Crystal record: AcZn2PAsN3 (Cm)

This crystal was built from AcZn2PN4 (I-42m) by replacing 25% of the N by As in an ordered pattern.

How was it computed?
Structure relaxed by r2SCAN in our DFT code. Also run on that structure: the hybrid HSE06 (our DFT code). Relaxed separately: PBEsol (our DFT code).

Computing times, on virtual CPUs of a shared AMD EPYC server
Method | k-points | One run
r2SCAN (our DFT code) | 9×9×9 | 2.8 min on 2 CPUs
r2SCAN (VASP) | 9×9×9 | not given
PBEsol (our DFT code) | 9×9×9 | 4.1 min on 1 CPU
HSE06 (our DFT code) | 5×5×5 | 70 s on 4 CPUs
HISS+SOC (our DFT code) | 5×5×5 | 14 min on 12 CPUs
One run is the wall time to compute the 8-atom cell from scratch, at fixed geometry with those k-points, plus any analysis of its bands, orbitals and charges, which differs between methods.

The cell's proportions changed by 32% as it relaxed. A machine-learned potential finds that this structure, once disturbed, distorts and gains at least 6 meV per atom. Spin-orbit coupling is left out of the properties listed below, though the crystal holds Ac. The formation energy's elemental references include orthorhombic P.

Where are the atoms?
The crystal is monoclinic (Cm). Its primitive cell in extended XYZ format, in Å:
8
Lattice="-2.4833 -3.5949 -2.6054 2.6054 -3.5949 2.4833 -3.4546 3.684 3.4546" pbc="T T T"
As -1.197 -2.794 1.197
N -2.184 -0.899 4.115
N -2.132 0.942 2.132
N -4.115 -0.899 2.184
P -3.062 -0.046 3.062
Zn -3.306 -1.635 0.567
Zn -0.567 -1.635 3.306
Ac -0.282 0.222 0.282

Ac has 5 N at 2.65 to 2.82 Å; Zn has 1 As at 2.49 and 2 N at 1.95 to 1.96 Å.

What does the calculation predict?
Property | r2SCAN | HSE06 | PBEsol
Band gap (eV) | 1.42 | 1.93 | 0.85
Formation energy (eV/atom) | −0.702 | n/a | −0.609
Volume per atom (Å³) | 15.51 | n/a | 15.03
Harmonic-mean electron mass (m_e) | 0.288 | n/a | 0.237
Harmonic-mean hole mass (m_e) | n/a | n/a | 0.93

In r2SCAN the gap is indirect; the valence edge is mainly N p and As p.

What is known of its stability?
At 0 K, the machine-learned potential PET-OMat-S finds it unstable, with imaginary vibration in a supercell of 64 atoms (down to 41i cm⁻¹).